Relaxed structures: Rh3CuAl2

In Rh3CuAl2, every Rh atom was replaced by Ni, Ru or Pt. Each began in the structure of Rh3CuAl2, and the atoms and the lattice relaxed within its symmetry.

Rh3CuAl2 (P4/mmm), relaxed in optB86b-vdW (VASP):
{"group": "P4/mmm", "cell": {"a": 2.976, "c": 8.913}, "sites": [["Al", "2h", 0.5, 0.5, 0.1725], ["Cu", "1d", 0.5, 0.5, 0.5], ["Rh", "1a", 0, 0, 0], ["Rh", "2g", 0, 0, 0.3295]]}

Rh3CuAl2 (P4/mmm), relaxed in vdW-DF3-opt1 (Quantum ESPRESSO):
{"group": "P4/mmm", "cell": {"a": 2.968, "c": 8.881}, "sites": [["Al", "2h", 0.5, 0.5, 0.1727], ["Cu", "1d", 0.5, 0.5, 0.5], ["Rh", "1a", 0, 0, 0], ["Rh", "2g", 0, 0, 0.3301]]}

Rh3CuAl2 (P4/mmm), relaxed in HSEsol+SOC (our DFT code):
{"group": "P4/mmm", "cell": {"a": 2.939, "c": 8.828}, "sites": [["Al", "2h", 0.5, 0.5, 0.1731], ["Cu", "1d", 0.5, 0.5, 0.5], ["Rh", "1a", 0, 0, 0], ["Rh", "2g", 0, 0, 0.3273]]}

Ni3CuAl2 (P4/mmm), relaxed in PBEsol (our DFT code):
{"group": "P4/mmm", "cell": {"a": 2.904, "c": 8.104}, "sites": [["Al", "2h", 0.5, 0.5, 0.1743], ["Cu", "1d", 0.5, 0.5, 0.5], ["Ni", "1a", 0, 0, 0], ["Ni", "2g", 0, 0, 0.3354]]}

Ni3CuAl2 (P4/mmm), relaxed in optB86b-vdW (VASP):
{"group": "P4/mmm", "cell": {"a": 2.923, "c": 8.158}, "sites": [["Al", "2h", 0.5, 0.5, 0.1739], ["Cu", "1d", 0.5, 0.5, 0.5], ["Ni", "1a", 0, 0, 0], ["Ni", "2g", 0, 0, 0.3341]]}

Ni3CuAl2 (P4/mmm), relaxed in vdW-DF3-opt1 (Quantum ESPRESSO):
{"group": "P4/mmm", "cell": {"a": 2.911, "c": 8.088}, "sites": [["Al", "2h", 0.5, 0.5, 0.1743], ["Cu", "1d", 0.5, 0.5, 0.5], ["Ni", "1a", 0, 0, 0], ["Ni", "2g", 0, 0, 0.3348]]}

Ni3CuAl2 (P4/mmm), relaxed in HSEsol+SOC (our DFT code):
{"group": "P4/mmm", "cell": {"a": 2.903, "c": 7.983}, "sites": [["Al", "2h", 0.5, 0.5, 0.1742], ["Cu", "1d", 0.5, 0.5, 0.5], ["Ni", "1a", 0, 0, 0], ["Ni", "2g", 0, 0, 0.3321]]}

Ru3CuAl2 (P4/mmm), relaxed in PBEsol (our DFT code):
{"group": "P4/mmm", "cell": {"a": 2.957, "c": 8.892}, "sites": [["Al", "2h", 0.5, 0.5, 0.1669], ["Cu", "1d", 0.5, 0.5, 0.5], ["Ru", "1a", 0, 0, 0], ["Ru", "2g", 0, 0, 0.3352]]}

Ru3CuAl2 (P4/mmm), relaxed in optB86b-vdW (VASP):
{"group": "P4/mmm", "cell": {"a": 2.97, "c": 8.959}, "sites": [["Al", "2h", 0.5, 0.5, 0.1665], ["Cu", "1d", 0.5, 0.5, 0.5], ["Ru", "1a", 0, 0, 0], ["Ru", "2g", 0, 0, 0.3336]]}

Ru3CuAl2 (P4/mmm), relaxed in vdW-DF3-opt1 (Quantum ESPRESSO):
{"group": "P4/mmm", "cell": {"a": 2.962, "c": 8.922}, "sites": [["Al", "2h", 0.5, 0.5, 0.1667], ["Cu", "1d", 0.5, 0.5, 0.5], ["Ru", "1a", 0, 0, 0], ["Ru", "2g", 0, 0, 0.3344]]}

Ru3CuAl2 (P4/mmm), relaxed in HSE06 (our DFT code):
{"group": "P4/mmm", "cell": {"a": 2.946, "c": 8.967}, "sites": [["Al", "2h", 0.5, 0.5, 0.1643], ["Cu", "1d", 0.5, 0.5, 0.5], ["Ru", "1a", 0, 0, 0], ["Ru", "2g", 0, 0, 0.3312]]}

Ru3CuAl2 (P4/mmm), relaxed in HSEsol+SOC (our DFT code):
{"group": "P4/mmm", "cell": {"a": 2.929, "c": 8.894}, "sites": [["Al", "2h", 0.5, 0.5, 0.1644], ["Cu", "1d", 0.5, 0.5, 0.5], ["Ru", "1a", 0, 0, 0], ["Ru", "2g", 0, 0, 0.3325]]}

Pt3CuAl2 (P4/mmm), relaxed in PBEsol (our DFT code):
{"group": "P4/mmm", "cell": {"a": 3.147, "c": 8.413}, "sites": [["Al", "2h", 0.5, 0.5, 0.1777], ["Cu", "1d", 0.5, 0.5, 0.5], ["Pt", "1a", 0, 0, 0], ["Pt", "2g", 0, 0, 0.3334]]}

Pt3CuAl2 (P4/mmm), relaxed in optB86b-vdW (VASP):
{"group": "P4/mmm", "cell": {"a": 3.166, "c": 8.474}, "sites": [["Al", "2h", 0.5, 0.5, 0.1776], ["Cu", "1d", 0.5, 0.5, 0.5], ["Pt", "1a", 0, 0, 0], ["Pt", "2g", 0, 0, 0.3324]]}

Pt3CuAl2 (P4/mmm), relaxed in vdW-DF3-opt1 (Quantum ESPRESSO):
{"group": "P4/mmm", "cell": {"a": 3.155, "c": 8.431}, "sites": [["Al", "2h", 0.5, 0.5, 0.1779], ["Cu", "1d", 0.5, 0.5, 0.5], ["Pt", "1a", 0, 0, 0], ["Pt", "2g", 0, 0, 0.3329]]}

Pt3CuAl2 (P4/mmm), relaxed in HSE06 (our DFT code):
{"group": "P4/mmm", "cell": {"a": 3.146, "c": 8.49}, "sites": [["Al", "2h", 0.5, 0.5, 0.1772], ["Cu", "1d", 0.5, 0.5, 0.5], ["Pt", "1a", 0, 0, 0], ["Pt", "2g", 0, 0, 0.3308]]}

Pt3CuAl2 (P4/mmm), relaxed in HSEsol+SOC (our DFT code):
{"group": "P4/mmm", "cell": {"a": 3.123, "c": 8.413}, "sites": [["Al", "2h", 0.5, 0.5, 0.1773], ["Cu", "1d", 0.5, 0.5, 0.5], ["Pt", "1a", 0, 0, 0], ["Pt", "2g", 0, 0, 0.3322]]}

Pt3CuAl2 (P4/mmm), held on the lattice of Rh3CuAl2, relaxed in r2SCAN (our DFT code):
{"group": "P4/mmm", "cell": {"a": 2.965, "c": 8.893}, "sites": [["Al", "2h", 0.5, 0.5, 0.173], ["Cu", "1d", 0.5, 0.5, 0.5], ["Pt", "1a", 0, 0, 0], ["Pt", "2g", 0, 0, 0.3311]]}

Pt3CuAl2 (P4/mmm), held on the lattice of Rh3CuAl2, relaxed in PBEsol (our DFT code):
{"group": "P4/mmm", "cell": {"a": 2.961, "c": 8.847}, "sites": [["Al", "2h", 0.5, 0.5, 0.1734], ["Cu", "1d", 0.5, 0.5, 0.5], ["Pt", "1a", 0, 0, 0], ["Pt", "2g", 0, 0, 0.332]]}

Pt3CuAl2 (P4/mmm), held on the lattice of Rh3CuAl2, relaxed in optB86b-vdW (VASP):
{"group": "P4/mmm", "cell": {"a": 2.976, "c": 8.913}, "sites": [["Al", "2h", 0.5, 0.5, 0.173], ["Cu", "1d", 0.5, 0.5, 0.5], ["Pt", "1a", 0, 0, 0], ["Pt", "2g", 0, 0, 0.3309]]}

Pt3CuAl2 (P4/mmm), held on the lattice of Rh3CuAl2, relaxed in vdW-DF3-opt1 (Quantum ESPRESSO):
{"group": "P4/mmm", "cell": {"a": 2.968, "c": 8.881}, "sites": [["Al", "2h", 0.5, 0.5, 0.1734], ["Cu", "1d", 0.5, 0.5, 0.5], ["Pt", "1a", 0, 0, 0], ["Pt", "2g", 0, 0, 0.3314]]}

Pt3CuAl2 (P4/mmm), held on the lattice of Rh3CuAl2, relaxed in HSE06 (our DFT code):
{"group": "P4/mmm", "cell": {"a": 2.956, "c": 8.927}, "sites": [["Al", "2h", 0.5, 0.5, 0.1721], ["Cu", "1d", 0.5, 0.5, 0.5], ["Pt", "1a", 0, 0, 0], ["Pt", "2g", 0, 0, 0.3296]]}

Pt3CuAl2 (P4/mmm), held on the lattice of Rh3CuAl2, relaxed in HSEsol+SOC (our DFT code):
{"group": "P4/mmm", "cell": {"a": 2.938, "c": 8.83}, "sites": [["Al", "2h", 0.5, 0.5, 0.1725], ["Cu", "1d", 0.5, 0.5, 0.5], ["Pt", "1a", 0, 0, 0], ["Pt", "2g", 0, 0, 0.3312]]}
